Relaxed structures: MgCd3Zn2O6

In MgCd3Zn2O6, one Mg atom in 4 was replaced by Al, Ca or La. All runs used one cell of 48 atoms, in which the atoms and the lattice relaxed.

MgCd3Zn2O6 (R3), relaxed in r2SCAN0:
{"group": "R3", "cell": {"a": 5.844, "c": 16.716}, "sites": [["Cd", "9b", 0.0012, 0.3334, 0.6694], ["Mg", "3a", 0, 0, 0.5014], ["O", "3a", 0, 0, 0.2835], ["O", "3a", 0, 0, 0.6166], ["O", "3a", 0, 0, 0.9493], ["O", "9b", 0.0011, 0.3341, 0.1335], ["Zn", "3a", 0, 0, 0.1675], ["Zn", "3a", 0, 0, 0.8335]]}

Al substituting for Mg in MgCd3Zn2O6 (R3), 1 in 4, relaxed in r2SCAN:
{"group": "R3", "cell": {"a": 11.663, "c": 16.958}, "sites": [["Al", "3a", 0, 0, 0.4984], ["Cd", "9b", 0.0004, 0.836, 0.3299], ["Cd", "9b", 0.0009, 0.8339, 0.9964], ["Cd", "9b", 0.0015, 0.3339, 0.6629], ["Cd", "9b", 0.1672, 0.1658, 0.663], ["Mg", "9b", 0.0001, 0.5021, 0.498], ["O", "3a", 0, 0, 0.0522], ["O", "3a", 0, 0, 0.3944], ["O", "3a", 0, 0, 0.7188], ["O", "9b", 0.0001, 0.8509, 0.5307], ["O", "9b", 0.0001, 0.3352, 0.533], ["O", "9b", 0.0008, 0.5017, 0.3838], ["O", "9b", 0.0017, 0.5007, 0.0512], ["O", "9b", 0.0022, 0.8329, 0.2005], ["O", "9b", 0.1656, 0.6689, 0.533], ["O", "9b", 0.1674, 0.8317, 0.0518], ["Zn", "3a", 0, 0, 0.1662], ["Zn", "3a", 0, 0, 0.8332], ["Zn", "9b", 0.0001, 0.4974, 0.1652], ["Zn", "9b", 0.1641, 0.3339, 0.1656]]}

Al substituting for Mg in MgCd3Zn2O6 (R3), 1 in 4, relaxed in PBEsol:
{"group": "R3", "cell": {"a": 11.639, "c": 16.917}, "sites": [["Al", "3a", 0, 0, 0.4986], ["Cd", "9b", 0.0005, 0.8359, 0.3297], ["Cd", "9b", 0.0009, 0.8341, 0.9961], ["Cd", "9b", 0.0014, 0.3339, 0.6628], ["Cd", "9b", 0.1671, 0.1656, 0.6629], ["Mg", "9b", 0.0001, 0.502, 0.4982], ["O", "3a", 0, 0, 0.0522], ["O", "3a", 0, 0, 0.3939], ["O", "3a", 0, 0, 0.7188], ["O", "9b", 0, 0.3346, 0.5332], ["O", "9b", 0.0001, 0.8499, 0.5308], ["O", "9b", 0.0008, 0.5017, 0.3833], ["O", "9b", 0.0016, 0.5007, 0.0511], ["O", "9b", 0.0029, 0.8335, 0.2006], ["O", "9b", 0.1662, 0.6694, 0.5331], ["O", "9b", 0.1672, 0.8317, 0.0516], ["Zn", "3a", 0, 0, 0.1665], ["Zn", "3a", 0, 0, 0.8335], ["Zn", "9b", 0.0003, 0.4975, 0.1655], ["Zn", "9b", 0.1642, 0.334, 0.1657]]}

Al substituting for Mg in MgCd3Zn2O6 (R3), 1 in 4, relaxed in r2SCAN+D4:
{"group": "R3", "cell": {"a": 11.617, "c": 16.932}, "sites": [["Al", "3a", 0, 0, 0.4984], ["Cd", "9b", 0.0003, 0.8361, 0.3296], ["Cd", "9b", 0.001, 0.834, 0.9961], ["Cd", "9b", 0.0015, 0.334, 0.6627], ["Cd", "9b", 0.1673, 0.1658, 0.6629], ["Mg", "9b", 0.0001, 0.5019, 0.4979], ["O", "3a", 0, 0, 0.0523], ["O", "3a", 0, 0, 0.3945], ["O", "3a", 0, 0, 0.7189], ["O", "9b", 0.0001, 0.3352, 0.533], ["O", "9b", 0.0001, 0.8507, 0.5307], ["O", "9b", 0.0007, 0.5016, 0.3839], ["O", "9b", 0.0018, 0.5008, 0.0513], ["O", "9b", 0.0021, 0.8327, 0.2004], ["O", "9b", 0.1655, 0.6687, 0.533], ["O", "9b", 0.1674, 0.8316, 0.052], ["Zn", "3a", 0, 0, 0.1662], ["Zn", "3a", 0, 0, 0.8333], ["Zn", "9b", 0.0003, 0.4976, 0.1653], ["Zn", "9b", 0.1643, 0.334, 0.1657]]}

Al substituting for Mg in MgCd3Zn2O6 (R3), 1 in 4, relaxed in HSE06:
{"group": "R3", "cell": {"a": 11.739, "c": 16.874}, "sites": [["Al", "3a", 0, 0, 0.4988], ["Cd", "9b", 0.0002, 0.8331, 0.9975], ["Cd", "9b", 0.0004, 0.8359, 0.3308], ["Cd", "9b", 0.0013, 0.3337, 0.6637], ["Cd", "9b", 0.1663, 0.1657, 0.6639], ["Mg", "9b", 0.0002, 0.5024, 0.4984], ["O", "3a", 0, 0, 0.0505], ["O", "3a", 0, 0, 0.394], ["O", "3a", 0, 0, 0.7181], ["O", "9b", 0.0001, 0.8516, 0.5309], ["O", "9b", 0.0004, 0.3358, 0.5331], ["O", "9b", 0.001, 0.5007, 0.0497], ["O", "9b", 0.0011, 0.5014, 0.3832], ["O", "9b", 0.0021, 0.8326, 0.2005], ["O", "9b", 0.1654, 0.6688, 0.5334], ["O", "9b", 0.1675, 0.832, 0.0503], ["Zn", "3a", 0, 0, 0.1659], ["Zn", "3a", 0, 0, 0.8336], ["Zn", "9b", 0, 0.4965, 0.832], ["Zn", "9b", 0.1638, 0.3338, 0.4982]]}

Ca substituting for Mg in MgCd3Zn2O6 (R3), 1 in 4, relaxed in r2SCAN:
{"group": "R3", "cell": {"a": 11.807, "c": 16.878}, "sites": [["Ca", "3a", 0, 0, 0.5007], ["Cd", "9b", 0.0008, 0.3323, 0.3304], ["Cd", "9b", 0.001, 0.8305, 0.3273], ["Cd", "9b", 0.1629, 0.6675, 0.3344], ["Cd", "9b", 0.1662, 0.1656, 0.9962], ["Mg", "9b", 0.1645, 0.3339, 0.8315], ["O", "3a", 0, 0, 0.0498], ["O", "3a", 0, 0, 0.3722], ["O", "3a", 0, 0, 0.7146], ["O", "9b", 0.0001, 0.5009, 0.7166], ["O", "9b", 0.0015, 0.3339, 0.1996], ["O", "9b", 0.003, 0.5004, 0.0535], ["O", "9b", 0.0046, 0.8381, 0.8652], ["O", "9b", 0.1486, 0.6677, 0.2047], ["O", "9b", 0.1658, 0.3357, 0.7167], ["O", "9b", 0.167, 0.163, 0.1975], ["Zn", "3a", 0, 0, 0.1655], ["Zn", "3a", 0, 0, 0.8314], ["Zn", "9b", 0.006, 0.5048, 0.8322], ["Zn", "9b", 0.1679, 0.8294, 0.502]]}

Ca substituting for Mg in MgCd3Zn2O6 (R3), 1 in 4, relaxed in PBEsol:
{"group": "R3", "cell": {"a": 11.778, "c": 16.84}, "sites": [["Ca", "3a", 0, 0, 0.5007], ["Cd", "9b", 0.0007, 0.335, 0.9968], ["Cd", "9b", 0.001, 0.8306, 0.3274], ["Cd", "9b", 0.1631, 0.6676, 0.3338], ["Cd", "9b", 0.166, 0.1656, 0.9961], ["Mg", "9b", 0.1647, 0.3338, 0.8318], ["O", "3a", 0, 0, 0.0501], ["O", "3a", 0, 0, 0.3725], ["O", "3a", 0, 0, 0.7146], ["O", "9b", 0.0001, 0.5006, 0.7165], ["O", "9b", 0.002, 0.3345, 0.1997], ["O", "9b", 0.0027, 0.5003, 0.0533], ["O", "9b", 0.0037, 0.8378, 0.8655], ["O", "9b", 0.1492, 0.6676, 0.2044], ["O", "9b", 0.166, 0.3356, 0.7164], ["O", "9b", 0.1664, 0.1634, 0.1978], ["Zn", "3a", 0, 0, 0.1659], ["Zn", "3a", 0, 0, 0.8315], ["Zn", "9b", 0.0057, 0.5044, 0.8324], ["Zn", "9b", 0.1679, 0.8296, 0.5021]]}

Ca substituting for Mg in MgCd3Zn2O6 (R3), 1 in 4, relaxed in r2SCAN+D4:
{"group": "R3", "cell": {"a": 11.764, "c": 16.848}, "sites": [["Ca", "3a", 0, 0, 0.5006], ["Cd", "9b", 0.0008, 0.3322, 0.3302], ["Cd", "9b", 0.0011, 0.8304, 0.3271], ["Cd", "9b", 0.1631, 0.6676, 0.3342], ["Cd", "9b", 0.1663, 0.1657, 0.996], ["Mg", "9b", 0.1645, 0.3339, 0.8315], ["O", "3a", 0, 0, 0.0499], ["O", "3a", 0, 0, 0.3722], ["O", "3a", 0, 0, 0.7149], ["O", "9b", 0, 0.5009, 0.7168], ["O", "9b", 0.0014, 0.3339, 0.1996], ["O", "9b", 0.0031, 0.5004, 0.0537], ["O", "9b", 0.0048, 0.8381, 0.8652], ["O", "9b", 0.1487, 0.6677, 0.2048], ["O", "9b", 0.1658, 0.3357, 0.7168], ["O", "9b", 0.1671, 0.163, 0.1974], ["Zn", "3a", 0, 0, 0.1655], ["Zn", "3a", 0, 0, 0.8315], ["Zn", "9b", 0.006, 0.5048, 0.8322], ["Zn", "9b", 0.168, 0.8294, 0.5021]]}

Ca substituting for Mg in MgCd3Zn2O6 (R3), 1 in 4, relaxed in HSE06:
{"group": "R3", "cell": {"a": 11.873, "c": 16.805}, "sites": [["Ca", "3a", 0, 0, 0.5016], ["Cd", "9b", 0.0005, 0.3326, 0.3313], ["Cd", "9b", 0.0007, 0.8311, 0.3283], ["Cd", "9b", 0.1624, 0.6668, 0.335], ["Cd", "9b", 0.1663, 0.1656, 0.997], ["Mg", "9b", 0.1646, 0.334, 0.8319], ["O", "3a", 0, 0, 0.0486], ["O", "3a", 0, 0, 0.3724], ["O", "3a", 0, 0, 0.7129], ["O", "9b", 0.0002, 0.501, 0.7154], ["O", "9b", 0.0011, 0.3337, 0.1999], ["O", "9b", 0.0026, 0.5004, 0.0518], ["O", "9b", 0.0046, 0.838, 0.8654], ["O", "9b", 0.1491, 0.6674, 0.2047], ["O", "9b", 0.1661, 0.3358, 0.7163], ["O", "9b", 0.1672, 0.1631, 0.1979], ["Zn", "3a", 0, 0, 0.1654], ["Zn", "3a", 0, 0, 0.8311], ["Zn", "9b", 0.0059, 0.5051, 0.8322], ["Zn", "9b", 0.1676, 0.8293, 0.5015]]}

Ca substituting for Mg in MgCd3Zn2O6 (R3), 1 in 4, relaxed in r2SCAN0:
{"group": "R3", "cell": {"a": 11.78, "c": 16.709}, "sites": [["Ca", "3a", 0, 0, 0.5017], ["Cd", "9b", 0.0006, 0.3322, 0.3311], ["Cd", "9b", 0.0008, 0.8309, 0.328], ["Cd", "9b", 0.1624, 0.6671, 0.3351], ["Cd", "9b", 0.1663, 0.1656, 0.9967], ["Mg", "9b", 0.1645, 0.3341, 0.8317], ["O", "3a", 0, 0, 0.0488], ["O", "3a", 0, 0, 0.3722], ["O", "3a", 0, 0, 0.7131], ["O", "9b", 0.0002, 0.5012, 0.7157], ["O", "9b", 0.0015, 0.334, 0.1998], ["O", "9b", 0.003, 0.5005, 0.0525], ["O", "9b", 0.0047, 0.8382, 0.8651], ["O", "9b", 0.1483, 0.6676, 0.2049], ["O", "9b", 0.1659, 0.336, 0.7163], ["O", "9b", 0.167, 0.1629, 0.1976], ["Zn", "3a", 0, 0, 0.1653], ["Zn", "3a", 0, 0, 0.8309], ["Zn", "9b", 0.0061, 0.5051, 0.8321], ["Zn", "9b", 0.1678, 0.8293, 0.5018]]}

La substituting for Mg in MgCd3Zn2O6 (R3), 1 in 4, relaxed in r2SCAN:
{"group": "R3", "cell": {"a": 11.835, "c": 16.978}, "sites": [["Cd", "9b", 0.0004, 0.8275, 0.324], ["Cd", "9b", 0.0005, 0.332, 0.3306], ["Cd", "9b", 0.0012, 0.8347, 0.9955], ["Cd", "9b", 0.1606, 0.6697, 0.3389], ["La", "3a", 0, 0, 0.5007], ["Mg", "9b", 0.1634, 0.3343, 0.8308], ["O", "3a", 0, 0, 0.0484], ["O", "3a", 0, 0, 0.3696], ["O", "3a", 0, 0, 0.7122], ["O", "9b", 0.0025, 0.3345, 0.1998], ["O", "9b", 0.0063, 0.8393, 0.864], ["O", "9b", 0.0088, 0.5024, 0.0555], ["O", "9b", 0.1457, 0.6685, 0.2071], ["O", "9b", 0.1663, 0.8309, 0.0506], ["O", "9b", 0.1665, 0.3376, 0.7165], ["O", "9b", 0.1668, 0.1614, 0.1961], ["Zn", "3a", 0, 0, 0.1631], ["Zn", "3a", 0, 0, 0.8301], ["Zn", "9b", 0.0106, 0.5064, 0.8317], ["Zn", "9b", 0.1706, 0.8278, 0.5032]]}

La substituting for Mg in MgCd3Zn2O6 (R3), 1 in 4, relaxed in PBEsol:
{"group": "R3", "cell": {"a": 11.807, "c": 16.927}, "sites": [["Cd", "9b", 0.0004, 0.8276, 0.3246], ["Cd", "9b", 0.0005, 0.3324, 0.3303], ["Cd", "9b", 0.0013, 0.835, 0.9954], ["Cd", "9b", 0.1607, 0.6696, 0.3381], ["La", "3a", 0, 0, 0.5013], ["Mg", "9b", 0.1638, 0.3342, 0.8311], ["O", "3a", 0, 0, 0.0488], ["O", "3a", 0, 0, 0.3704], ["O", "3a", 0, 0, 0.7121], ["O", "9b", 0.0028, 0.3349, 0.1999], ["O", "9b", 0.0053, 0.839, 0.8643], ["O", "9b", 0.008, 0.5018, 0.0551], ["O", "9b", 0.1462, 0.6683, 0.2065], ["O", "9b", 0.1662, 0.1618, 0.1967], ["O", "9b", 0.1665, 0.8315, 0.0504], ["O", "9b", 0.1669, 0.3375, 0.7161], ["Zn", "3a", 0, 0, 0.1638], ["Zn", "3a", 0, 0, 0.8302], ["Zn", "9b", 0.0102, 0.5059, 0.8319], ["Zn", "9b", 0.1707, 0.8282, 0.5032]]}

La substituting for Mg in MgCd3Zn2O6 (R3), 1 in 4, relaxed in r2SCAN+D4:
{"group": "R3", "cell": {"a": 11.789, "c": 16.947}, "sites": [["Cd", "9b", 0.0005, 0.8273, 0.3237], ["Cd", "9b", 0.0005, 0.3319, 0.3304], ["Cd", "9b", 0.0013, 0.8346, 0.9953], ["Cd", "9b", 0.1608, 0.6701, 0.3389], ["La", "3a", 0, 0, 0.5003], ["Mg", "9b", 0.1632, 0.3343, 0.8307], ["O", "3a", 0, 0, 0.0484], ["O", "3a", 0, 0, 0.3692], ["O", "3a", 0, 0, 0.7125], ["O", "9b", 0.0025, 0.3345, 0.1999], ["O", "9b", 0.0066, 0.8394, 0.864], ["O", "9b", 0.0093, 0.5025, 0.0559], ["O", "9b", 0.1457, 0.6686, 0.2073], ["O", "9b", 0.1663, 0.8308, 0.0508], ["O", "9b", 0.1664, 0.3375, 0.7166], ["O", "9b", 0.1669, 0.1613, 0.1959], ["Zn", "3a", 0, 0, 0.163], ["Zn", "3a", 0, 0, 0.8302], ["Zn", "9b", 0.0106, 0.5064, 0.8317], ["Zn", "9b", 0.1706, 0.8278, 0.5035]]}

La substituting for Mg in MgCd3Zn2O6 (R3), 1 in 4, relaxed in HSE06:
{"group": "R3", "cell": {"a": 11.902, "c": 16.91}, "sites": [["Cd", "9b", 0.0005, 0.3328, 0.3314], ["Cd", "9b", 0.0007, 0.8347, 0.9963], ["Cd", "9b", 0.1602, 0.6686, 0.3392], ["Cd", "9b", 0.1616, 0.6669, 0.9921], ["La", "3a", 0, 0, 0.5022], ["Mg", "9b", 0.1638, 0.3344, 0.8313], ["O", "3a", 0, 0, 0.0477], ["O", "3a", 0, 0, 0.3707], ["O", "3a", 0, 0, 0.7107], ["O", "9b", 0.0019, 0.334, 0.2001], ["O", "9b", 0.0058, 0.8388, 0.8643], ["O", "9b", 0.0077, 0.5022, 0.0535], ["O", "9b", 0.147, 0.6682, 0.2065], ["O", "9b", 0.1663, 0.8316, 0.0492], ["O", "9b", 0.1668, 0.1618, 0.1969], ["O", "9b", 0.1669, 0.3376, 0.7163], ["Zn", "3a", 0, 0, 0.1634], ["Zn", "3a", 0, 0, 0.83], ["Zn", "9b", 0.0105, 0.5064, 0.8315], ["Zn", "9b", 0.1707, 0.828, 0.5024]]}
